Relaxed structures: BaCoS2

In BaCoS2, every Ba atom was replaced by Sr or Pb. Each began in the structure of BaCoS2, and the atoms and the lattice relaxed within its symmetry.

BaCoS2 (P4/nmm), spin-polarized, relaxed in r2SCAN (VASP):
{"group": "P4/nmm", "origin": 2, "cell": {"a": 4.477, "c": 8.975}, "sites": [["Ba", "2c", 0.25, 0.25, 0.3041], ["Co", "2c", 0.25, 0.25, 0.9093], ["S", "2a", 0.25, 0.75, 0], ["S", "2c", 0.25, 0.25, 0.6542]]}

BaCoS2 (P4/nmm), spin-polarized, relaxed in PBEsol (VASP):
{"group": "P4/nmm", "origin": 2, "cell": {"a": 4.296, "c": 8.725}, "sites": [["Ba", "2c", 0.25, 0.25, 0.2981], ["Co", "2c", 0.25, 0.25, 0.9124], ["S", "2a", 0.25, 0.75, 0], ["S", "2c", 0.25, 0.25, 0.6576]]}

SrCoS2 (P4/nmm), relaxed in PBEsol (VASP):
{"group": "P4/nmm", "origin": 2, "cell": {"a": 4.167, "c": 8.576}, "sites": [["Co", "2c", 0.25, 0.25, 0.9065], ["S", "2a", 0.25, 0.75, 0], ["S", "2c", 0.25, 0.25, 0.6489], ["Sr", "2c", 0.25, 0.25, 0.3009]]}

PbCoS2 (P4/nmm), spin-polarized, relaxed in PBEsol (VASP):
{"group": "P4/nmm", "origin": 2, "cell": {"a": 4.125, "c": 8.689}, "sites": [["Co", "2c", 0.25, 0.25, 0.903], ["Pb", "2c", 0.25, 0.25, 0.3113], ["S", "2a", 0.25, 0.75, 0], ["S", "2c", 0.25, 0.25, 0.6462]]}

PbCoS2 (P4/nmm), held on the lattice of BaCoS2, relaxed in r2SCAN (VASP):
{"group": "P4/nmm", "origin": 2, "cell": {"a": 4.476, "c": 8.977}, "sites": [["Co", "2c", 0.25, 0.25, 0.9314], ["Pb", "2c", 0.25, 0.25, 0.3331], ["S", "2a", 0.25, 0.75, 0], ["S", "2c", 0.25, 0.25, 0.6607]]}

PbCoS2 (P4/nmm), held on the lattice of BaCoS2, relaxed in PBEsol (VASP):
{"group": "P4/nmm", "origin": 2, "cell": {"a": 4.296, "c": 8.725}, "sites": [["Co", "2c", 0.25, 0.25, 0.9133], ["Pb", "2c", 0.25, 0.25, 0.3154], ["S", "2a", 0.25, 0.75, 0], ["S", "2c", 0.25, 0.25, 0.6542]]}
